Relaxed structures: In2Al2N3P

In In2Al2N3P, one N atom in 12 (site 1 of 3) was replaced by C or As. All runs used one cell of 32 atoms, in which the atoms and the lattice relaxed.

C substituting for N (site 1 of 3) in In2Al2N3P (Pm), 1 in 12, relaxed in r2SCAN:
32
Lattice="-5.8989 0 6.083 5.9306 0 6.1119 5.9148 6.6033 0.0144" pbc="T T T"
N 2.363 1.63 0.997
P -0.859 0.274 2.082
Al 2.758 3.258 2.091
N -3.532 0.027 4.124
N 2.423 0.008 4.07
N 2.383 3.275 4.139
In 0.15 0.009 4.207
In 6.065 3.292 4.221
In 0.165 3.278 4.267
N 4.927 4.952 5.032
Al 3.062 1.635 5.08
N 4.968 1.64 5.117
Al -2.853 1.666 5.066
N -0.947 1.661 5.102
Al 3.018 4.952 5.082
Al 9.074 4.952 5.087
In 6.427 4.952 6.592
In 0.22 1.346 6.87
In 6.135 1.956 6.884
In 0.053 4.952 7.008
N 2.378 1.672 7.095
N 2.25 4.952 7.057
C 8.479 4.952 7.113
Al 2.615 3.32 8.119
Al 2.615 6.585 8.119
Al 2.774 0.044 8.189
P -0.843 3.027 8.18
P 4.908 3.828 8.283
P 4.908 6.077 8.283
N 2.439 3.294 10.167
In 0.18 0.023 10.364
N 5.087 4.952 11.234

C substituting for N (site 1 of 3) in In2Al2N3P (Pm), 1 in 12, relaxed in PBEsol:
32
Lattice="-5.8728 0 6.0695 5.9145 0 6.1081 5.8937 6.5934 0.0193" pbc="T T T"
N 2.356 1.633 0.988
P -0.863 0.27 2.079
Al 2.73 3.257 2.097
N -3.51 0.025 4.116
N 2.417 0.008 4.065
N 2.384 3.272 4.136
In 0.163 0.006 4.193
In 6.057 3.291 4.212
In 0.178 3.269 4.26
N 4.931 4.945 5.034
Al 3.055 1.633 5.079
N 4.968 1.646 5.114
Al -2.838 1.664 5.06
N -0.926 1.651 5.094
Al 3.014 4.945 5.083
Al 9.043 4.945 5.078
In 6.405 4.945 6.602
In 0.222 1.342 6.868
In 6.116 1.954 6.887
In 0.06 4.945 6.991
N 2.254 4.945 7.041
N 2.377 1.664 7.077
C 8.456 4.945 7.103
Al 2.594 3.31 8.109
Al 2.594 6.58 8.109
Al 2.751 0.04 8.185
P -0.842 3.026 8.168
P 4.891 3.813 8.285
P 4.891 6.077 8.285
N 2.438 3.289 10.154
In 0.199 0.028 10.348
N 5.086 4.945 11.212

As substituting for N (site 1 of 3) in In2Al2N3P (Pm), 1 in 12, relaxed in r2SCAN:
32
Lattice="-5.8194 0 6.0914 5.8688 0 6.1381 5.8441 7.011 0.0234" pbc="T T T"
P -0.778 0.043 2.09
Al 2.78 3.168 2.255
N 8.225 6.993 4.075
N -3.454 0.132 4.189
N 2.39 3.374 4.213
In 0.166 3.457 4.218
In 5.996 3.544 4.325
In 5.996 6.972 4.325
N 4.871 5.258 5.048
N -0.851 1.746 5.081
Al -2.76 1.769 5.138
N 4.993 1.759 5.104
Al 3.004 5.258 5.122
Al 3.084 1.737 5.161
In 0.226 1.693 6.92
In 6.07 1.813 6.943
In 0.086 5.258 6.872
N 2.293 5.258 7.049
In 5.733 5.258 6.99
N -3.465 1.679 7.092
N 2.379 1.827 7.116
As 8.234 5.258 7.148
Al 2.613 3.536 8.117
Al 2.613 6.981 8.117
P -0.957 0.073 8.224
P 4.887 3.432 8.248
P -0.753 3.463 8.205
Al 2.805 0.338 8.37
N 2.406 3.524 10.166
In 0.19 0.048 10.333
Al 3.173 5.258 10.875
N 5.086 5.258 11.079

As substituting for N (site 1 of 3) in In2Al2N3P (Pm), 1 in 12, relaxed in PBEsol:
32
Lattice="-5.7962 0 6.0847 5.8524 0 6.1381 5.8243 6.984 0.0267" pbc="T T T"
P -0.762 0.049 2.093
Al 2.771 3.146 2.263
N 8.2 6.975 4.081
N -3.432 0.125 4.191
In 0.182 3.442 4.211
N 2.392 3.367 4.218
In 5.983 3.533 4.335
In 5.983 6.943 4.335
N -0.839 1.744 5.073
N 4.986 1.748 5.1
Al -2.751 1.775 5.13
Al 2.99 5.238 5.116
N 4.864 5.238 5.055
Al 3.073 1.717 5.157
In 0.232 1.671 6.909
In 6.056 1.821 6.936
In 0.078 5.238 6.859
N 2.282 5.238 7.043
In 5.719 5.238 7.002
N -3.446 1.675 7.078
N 2.378 1.817 7.104
As 8.229 5.238 7.151
Al 2.574 3.526 8.108
Al 2.574 6.95 8.108
P -0.97 0.079 8.233
P -0.734 3.443 8.205
P 4.854 3.413 8.26
Al 2.799 0.346 8.374
N 2.404 3.501 10.166
In 0.21 0.05 10.322
Al 3.173 5.238 10.856
N 5.085 5.238 11.064
